Hf2TaReS4Se4 (C2/m)

Hf2TaReS4Se4 was modelled from HfTaS2Se2 (P2/m; itself made from HfSe2 by substitution) by replacing 50% of the Ta by V in an ordered pattern, then replacing V by Re.

How was it computed?
We optimised the atoms and lattice with plane-wave r2SCAN+D3(BJ) in our DFT code, keeping the symmetry. For comparison we relaxed it with the hybrid HSE06+D3(BJ) (our DFT code) and rVV10 (our DFT code).

Computing times, on virtual CPUs of a shared AMD EPYC server
Method | k-points | One run
r2SCAN+D3(BJ) (our DFT code) | 5×5×5 | 1.9 min on 1 CPU
rVV10 (our DFT code) | 5×5×5 | 75 s on 1 CPU
rMGGAC (VASP) | 5×5×5 | not given
r2SCAN+rVV10 (our DFT code) | 5×5×5 | 77 s on 1 CPU
HISS (our DFT code) | 3×3×3 | 2.4 min on 2 CPUs
HSE06+D3(BJ) (our DFT code) | 5×5×5 | 72 s on 8 CPUs
One run is the wall time to compute the 12-atom cell from scratch, at fixed geometry with those k-points, plus any analysis of its bands, orbitals and charges, which differs between methods.

A machine-learned potential finds that this structure, once disturbed, distorts and gains at least 15 meV per atom. The formation energy's elemental references include the S8 molecule. HSE06+D3(BJ) (our DFT code): In tests on layered crystals, this functional made a layer's own lattice about 1% too small, and put the layers about 3% too close. HSE06+D3(BJ) tends to make a metal's bands too wide and its moments too large, so a GGA is often nearer to measurement. The density of states is a broadened average over interpolated bands, and can be 20% or more from the value at the Fermi level itself.

Where are the atoms?
The crystal is monoclinic, C2/m (No. 12), with a = 12.144 Å, b = 6.967 Å, c = 8.550 Å, β = 134.6°. Its sites are S 8j (0.4624, 0.253, 0.160); Se 4i (0.2954, 0, 0.318), 4i (0.2021, 0, 0.679); Hf 4f (1/4, 1/4, 1/2); Re 2a (0, 0, 0); Ta 2b (0, 1/2, 0).

What does the calculation predict?
Formation energy (eV/atom): r2SCAN+D3(BJ) gives −1.133, HSE06+D3(BJ) gives −1.105, rVV10 gives −0.966
Volume per atom (Å³): r2SCAN+D3(BJ) gives 21.45, HSE06+D3(BJ) gives 19.91, rVV10 gives 22.08
Bulk modulus (GPa): rVV10 gives 41
Density of states within 0.4 eV of E_F (states/eV per atom): r2SCAN+D3(BJ) gives 0.47, HSE06+D3(BJ) gives 0.37, rVV10 gives 0.52

It has no band gap in r2SCAN+D3(BJ). It has none in HSE06+D3(BJ) either.

What is known of its stability?
At 0 K, r2SCAN+D3(BJ) finds it unstable, with imaginary vibration at the zone centre (down to 108i cm⁻¹).